Relaxed structures: SrAg3Ga2

Films of SrAg3Ga2 were cut with (100) or (110) faces. Each has the bulk's composition, and bare surfaces. Indices refer to the conventional cell of the ordered crystal (C2/m). The in-plane lattice was held at the bulk's, and all atoms relaxed.

SrAg3Ga2 (C2/m), relaxed in PBEsol:
{"group": "C2/m", "cell": {"a": 16.329, "b": 4.296, "c": 7.862, "beta": 115.71}, "sites": [["Ag", "4i", 0.0354, 0, 0.3649], ["Ag", "4i", 0.0927, 0.5, 0.6732], ["Ag", "4i", 0.1827, 0.5, 0.4407], ["Ga", "4i", 0.0179, 0.5, 0.1689], ["Ga", "4i", 0.19, 0, 0.6776], ["Sr", "4i", 0.1524, 0, 0.069]]}

The (100) surface of SrAg3Ga2 (C2/m), 14.8 Å film, relaxed in r2SCAN:
24
Lattice="4.3481 0 0 0 7.9057 0 0 0 26.0822" pbc="T T F"
Ga 2.174 7.547 6.65
Ag 0 5.981 6.784
Sr 2.174 3.222 7.121
Ag 0 0.652 7.75
Ag 2.174 6.212 8.975
Ga 0 4.819 9.066
Ga 0 2.424 9.614
Ag 2.174 1 9.752
Ag 0 6.892 10.703
Sr 2.174 4.126 11.635
Ag 0 1.462 12.039
Ga 2.174 7.563 12.095
Ag 2.174 1.432 14.044
Ga 0 3.237 13.987
Sr 0 6.674 14.447
Ag 2.174 3.908 15.38
Ag 0 1.894 16.33
Ga 2.174 0.47 16.468
Ga 2.174 5.981 17.016
Ag 0 4.588 17.107
Ag 2.174 2.242 18.332
Sr 0 7.577 18.961
Ag 2.174 4.819 19.298
Ga 0 3.252 19.433

The (100) surface of SrAg3Ga2 (C2/m), 14.8 Å film, relaxed in PBEsol:
24
Lattice="4.2965 0 0 0 7.8615 0 0 0 26.0822" pbc="T T F"
Ga 2.148 7.5 6.704
Ag 0 5.928 6.844
Sr 2.148 3.187 7.202
Ag 0 0.623 7.83
Ag 2.148 6.172 9
Ga 0 4.785 9.121
Ga 0 2.401 9.67
Ag 2.148 0.981 9.789
Ag 0 6.875 10.697
Sr 2.148 4.107 11.657
Ag 0 1.444 12.066
Ga 2.148 7.506 12.11
Ag 2.148 1.434 14.017
Ga 0 3.234 13.972
Sr 0 6.632 14.425
Ag 2.148 3.864 15.385
Ag 0 1.897 16.293
Ga 2.148 0.477 16.412
Ga 2.148 5.954 16.961
Ag 0 4.567 17.082
Ag 2.148 2.255 18.253
Sr 0 7.552 18.88
Ag 2.148 4.811 19.238
Ga 0 3.24 19.379

The (110) surface of SrAg3Ga2 (C2/m), 8.2 Å film, relaxed in r2SCAN:
24
Lattice="7.9057 0.0193 0 -3.5811 7.7707 0 0 0 20.9262" pbc="T T F"
Ag 1.426 7.401 6.606
Sr 4.823 5.576 7.046
Ga 0.459 5.113 7.175
Ag 2.127 3.335 7.942
Ga 1.29 0.906 8.096
Ag 4.562 1.956 8.149
Ga 6.754 0.474 8.27
Ag -0.45 7.038 8.801
Ag 2.213 5.906 9.226
Ga 4.051 4.036 9.733
Sr -0.581 3.325 9.803
Ag 2.543 1.741 10.349
Ag 5.369 0.667 10.577
Sr -2.995 6.833 11.123
Ga 0.279 6.142 11.193
Ag 2.118 4.272 11.701
Ag 4.781 3.141 12.125
Ga 1.158 1.933 12.656
Ag 3.349 0.451 12.777
Ga 6.621 1.501 12.83
Ag 2.203 6.843 12.984
Ga 3.871 5.065 13.751
Sr -0.493 4.602 13.88
Ag 2.904 2.777 14.321

The (110) surface of SrAg3Ga2 (C2/m), 8.2 Å film, relaxed in PBEsol:
24
Lattice="7.8615 0.0191 0 -3.561 7.6542 0 0 0 20.9262" pbc="T T F"
Ag 1.421 7.255 6.642
Sr 4.777 5.471 7.084
Ga 0.404 5.001 7.202
Ag 2.121 3.304 7.968
Ga 1.293 0.907 8.116
Ag 4.512 1.91 8.148
Ga 6.704 0.475 8.294
Ag -0.448 6.928 8.802
Ag 2.197 5.818 9.239
Sr -0.578 3.275 9.827
Ga 4.036 3.961 9.751
Ag 2.545 1.702 10.354
Ag 5.322 0.67 10.572
Sr -2.978 6.732 11.099
Ga 0.27 6.065 11.175
Ag 2.109 4.207 11.687
Ag 4.754 3.097 12.124
Ga 1.163 1.897 12.632
Ag 3.355 0.462 12.778
Ga 6.574 1.464 12.81
Ag 2.185 6.722 12.958
Ga 3.903 5.025 13.724
Sr -0.471 4.555 13.842
Ag 2.886 2.77 14.284
